Relaxed structures: LaYInGa

Films of LaYInGa with (110) faces were cut to different thicknesses. Each has the bulk's composition, and bare surfaces. The in-plane lattice was held at the bulk's, and all atoms relaxed.

LaYInGa (P4mm), relaxed in r2SCAN+SOC:
{"group": "P4mm", "cell": {"a": 3.739, "c": 7.624}, "sites": [["Ga", "1b", 0.5, 0.5, 0.7417], ["In", "1b", 0.5, 0.5, 0.2859], ["La", "1a", 0, 0, 0.0006], ["Y", "1a", 0, 0, 0.5291]]}

The (110) surface of LaYInGa (P4mm), 5.2 Å film, relaxed in r2SCAN:
8
Lattice="7.6203 0 0 0 5.2915 0 0 0 15.6011" pbc="T T F"
La 7.592 2.646 6.123
Y 3.62 2.646 6.435
In 5.591 0 6.644
Ga 1.812 0 6.699
Ga 1.812 2.646 8.902
In 5.591 2.646 8.957
Y 3.62 0 9.166
La 7.592 0 9.478

The (110) surface of LaYInGa (P4mm), 5.2 Å film, relaxed in PBEsol:
8
Lattice="7.5521 0 0 0 5.2021 0 0 0 15.6011" pbc="T T F"
La 7.53 2.601 6.142
Y 3.592 2.601 6.436
Ga 1.776 0 6.749
In 5.552 0 6.679
Ga 1.776 2.601 8.852
In 5.552 2.601 8.923
Y 3.592 0 9.165
La 7.53 0 9.459

The (110) surface of LaYInGa (P4mm), 5.2 Å film, relaxed in r2SCAN+SOC:
8
Lattice="7.619 0 0 0 5.2904 0 0 0 15.6011" pbc="T T F"
La 7.591 2.645 6.129
Y 3.617 2.645 6.435
In 5.586 0 6.642
Ga 1.817 0 6.689
Ga 1.817 2.645 8.912
In 5.586 2.645 8.959
Y 3.617 0 9.166
La 7.591 0 9.472

The (110) surface of LaYInGa (P4mm), 7.8 Å film, relaxed in r2SCAN:
12
Lattice="7.6203 0 0 0 5.2915 0 0 0 18.2022" pbc="T T F"
La 0.029 2.646 6.194
Ga 2.065 0 6.297
In 5.401 0 6.44
Y 3.52 2.646 6.666
La 0.024 0 9.101
Y 3.557 0 9.101
Ga 1.756 2.646 9.101
In 5.614 2.646 9.101
Y 3.52 2.646 11.536
In 5.401 0 11.762
Ga 2.065 0 11.905
La 0.029 2.646 12.008

The (110) surface of LaYInGa (P4mm), 7.8 Å film, relaxed in PBEsol:
12
Lattice="7.5521 0 0 0 5.2021 0 0 0 18.2022" pbc="T T F"
La 0.023 2.601 6.318
Ga 1.998 0 6.411
In 5.376 0 6.509
Y 3.507 2.601 6.653
La 0.03 0 9.101
Y 3.531 0 9.101
Ga 1.786 2.601 9.101
In 5.534 2.601 9.101
Y 3.507 2.601 11.549
In 5.376 0 11.693
Ga 1.998 0 11.792
La 0.023 2.601 11.884

The (110) surface of LaYInGa (P4mm), 7.8 Å film, relaxed in r2SCAN+SOC:
12
Lattice="7.619 0 0 0 5.2904 0 0 0 18.2022" pbc="T T F"
La 0.024 2.645 6.196
Ga 2.062 0 6.303
In 5.4 0 6.437
Y 3.523 2.645 6.665
La 0.025 0 9.101
Y 3.562 0 9.101
Ga 1.759 2.645 9.101
In 5.613 2.645 9.101
Y 3.523 2.645 11.538
In 5.4 0 11.765
Ga 2.062 0 11.899
La 0.024 2.645 12.006

The (110) surface of LaYInGa (P4mm), 10.4 Å film, relaxed in r2SCAN:
16
Lattice="7.6203 0 0 0 5.2915 0 0 0 20.8033" pbc="T T F"
Y 3.599 2.646 6.333
La 7.604 2.646 6.306
Ga 2.021 0 6.512
In 5.402 0 6.55
Ga 1.953 2.646 8.91
In 5.459 2.646 8.912
Y 3.575 0 9.235
La 7.617 0 9.21
Y 3.575 2.646 11.568
La 7.617 2.646 11.593
Ga 1.953 0 11.893
In 5.459 0 11.891
Ga 2.021 2.646 14.291
In 5.402 2.646 14.254
Y 3.599 0 14.47
La 7.604 0 14.498

The (110) surface of LaYInGa (P4mm), 10.4 Å film, relaxed in PBEsol:
16
Lattice="7.5521 0 0 0 5.2021 0 0 0 20.8033" pbc="T T F"
Y 3.576 2.601 6.342
La 7.544 2.601 6.383
Ga 1.976 0 6.628
In 5.374 0 6.639
Ga 1.937 2.601 8.896
In 5.402 2.601 8.904
Y 3.542 0 9.272
La 7.547 0 9.274
Y 3.542 2.601 11.532
La 7.547 2.601 11.529
Ga 1.937 0 11.908
In 5.402 0 11.899
Ga 1.976 2.601 14.175
In 5.374 2.601 14.164
La 7.544 0 14.42
Y 3.576 0 14.461

The (110) surface of LaYInGa (P4mm), 10.4 Å film, relaxed in r2SCAN+SOC:
16
Lattice="7.619 0 0 0 5.2904 0 0 0 20.8033" pbc="T T F"
Y 3.596 2.645 6.34
La 7.607 2.645 6.308
Ga 2.026 0 6.5
In 5.398 0 6.546
Ga 1.949 2.645 8.916
In 5.459 2.645 8.917
Y 3.573 0 9.232
La 7.615 0 9.205
Y 3.573 2.645 11.571
La 7.615 2.645 11.599
Ga 1.949 0 11.887
In 5.459 0 11.886
Ga 2.026 2.645 14.304
In 5.398 2.645 14.257
Y 3.596 0 14.463
La 7.607 0 14.496

The (110) surface of LaYInGa (P4mm), 13.0 Å film, relaxed in r2SCAN:
20
Lattice="7.6203 0 0 0 5.2915 0 0 0 23.4044" pbc="T T F"
La 0.019 2.646 6.297
Ga 2.059 0 6.369
In 5.398 0 6.442
Y 3.595 2.646 6.425
Ga 1.928 2.646 9.003
In 5.471 2.646 9.018
Y 3.568 0 9.122
La 7.61 0 9.099
Ga 1.937 0 11.702
In 5.44 0 11.702
Y 3.567 2.646 11.702
La 7.594 2.646 11.702
Y 3.568 0 14.282
La 7.61 0 14.305
Ga 1.928 2.646 14.401
In 5.471 2.646 14.386
Ga 2.059 0 17.035
In 5.398 0 16.963
Y 3.595 2.646 16.98
La 0.019 2.646 17.107

The (110) surface of LaYInGa (P4mm), 13.0 Å film, relaxed in PBEsol:
20
Lattice="7.5521 0 0 0 5.2021 0 0 0 23.4044" pbc="T T F"
La 0.021 2.601 6.399
Ga 2.002 0 6.503
In 5.377 0 6.545
Y 3.573 2.601 6.476
Ga 1.905 2.601 9.034
In 5.423 2.601 9.053
Y 3.537 0 9.159
La 7.544 0 9.167
Ga 1.92 0 11.702
In 5.39 0 11.702
Y 3.531 2.601 11.702
La 7.531 2.601 11.702
Y 3.537 0 14.246
La 7.544 0 14.237
Ga 1.905 2.601 14.37
In 5.423 2.601 14.351
Ga 2.002 0 16.901
In 5.377 0 16.859
Y 3.573 2.601 16.929
La 0.021 2.601 17.006

The (110) surface of LaYInGa (P4mm), 13.0 Å film, relaxed in r2SCAN+SOC:
20
Lattice="7.619 0 0 0 5.2904 0 0 0 23.4044" pbc="T T F"
La 0.019 2.645 6.297
Ga 2.06 0 6.364
In 5.395 0 6.442
Y 3.593 2.645 6.425
Ga 1.927 2.645 9.004
In 5.469 2.645 9.018
Y 3.568 0 9.122
La 7.609 0 9.097
Ga 1.936 0 11.702
In 5.44 0 11.702
Y 3.569 2.645 11.702
La 7.594 2.645 11.702
Y 3.568 0 14.282
La 7.609 0 14.307
Ga 1.927 2.645 14.4
In 5.469 2.645 14.386
Ga 2.06 0 17.04
In 5.395 0 16.962
Y 3.593 2.645 16.979
La 0.019 2.645 17.108
